Ta4Co8Al3Ag (I4/mmm)

This crystal was modelled from TaCo2Ag (P4/mmm; itself made from TaCo3 by substitution) by replacing 75% of the Ag by Al in an ordered pattern.

The geometry is from PBE (VASP, 450 eV cutoff) under symmetry constraints. Values from the machine-learned potential PET-OMat-S follow a separate relaxation.

Computing times, on virtual CPUs of a shared server
Method | k-points | One run
PBE (VASP) | 6×6×6 | 3.1 min on 8 CPUs
PET-OMat-S | n/a | under 1 s on 1 CPU
One run is the wall time to compute the 16-atom cell from scratch, at fixed geometry with those k-points, plus any analysis of its bands, orbitals and charges, which differs between methods.

Bulk Ta4Co8Al3Ag was computed with parallel spins. At its relaxed geometry under PBE, one antiparallel start ends about 25 meV per magnetic atom higher, and no other order was tried.

The crystal is tetragonal (I4/mmm). Its primitive cell in POSCAR format:
Ta4Co8Al3Ag
1.0
-4.1737 -4.1737 -3.0632
4.1737 4.1737 -3.0632
4.1737 -4.1737 3.0632
Co Al Ag Ta
8 3 1 4
Direct
0.5171 0.7589 0.7418
0.5171 0.2753 0.2582
0.9829 0.7411 0.2582
0.9829 0.2247 0.7418
0.7753 0.0171 0.2582
0.7247 0.4829 0.7418
0.2589 0.0171 0.7418
0.2411 0.4829 0.2582
0.75 0.25 0
0.75 0.75 0.5
0.25 0.25 0.5
0.25 0.75 0
0.0052 0.9948 0
0.0052 0.5052 0.5104
0.4948 0.9948 0.4896
0.4948 0.5052 0

Method | Formation energy (eV/atom) | Spin moment per atom (μB) | Volume per atom (Å³) | Bulk modulus (GPa)
PBE | −0.248 | 0.32 | 13.34 | n/a
PET-OMat-S | −0.241 | n/a | 13.36 | 184

It has no band gap in PBE, and the states at the Fermi level are mainly Co d. The force field EAM has no result, as it relaxes the crystal to another structure.

At 0 K, PET-OMat-S finds no imaginary vibration at the zone centre. Its PBE energy of mixing from TaCo2Ag and TaCo2Al in the P4/mmm structure is −4 meV/atom.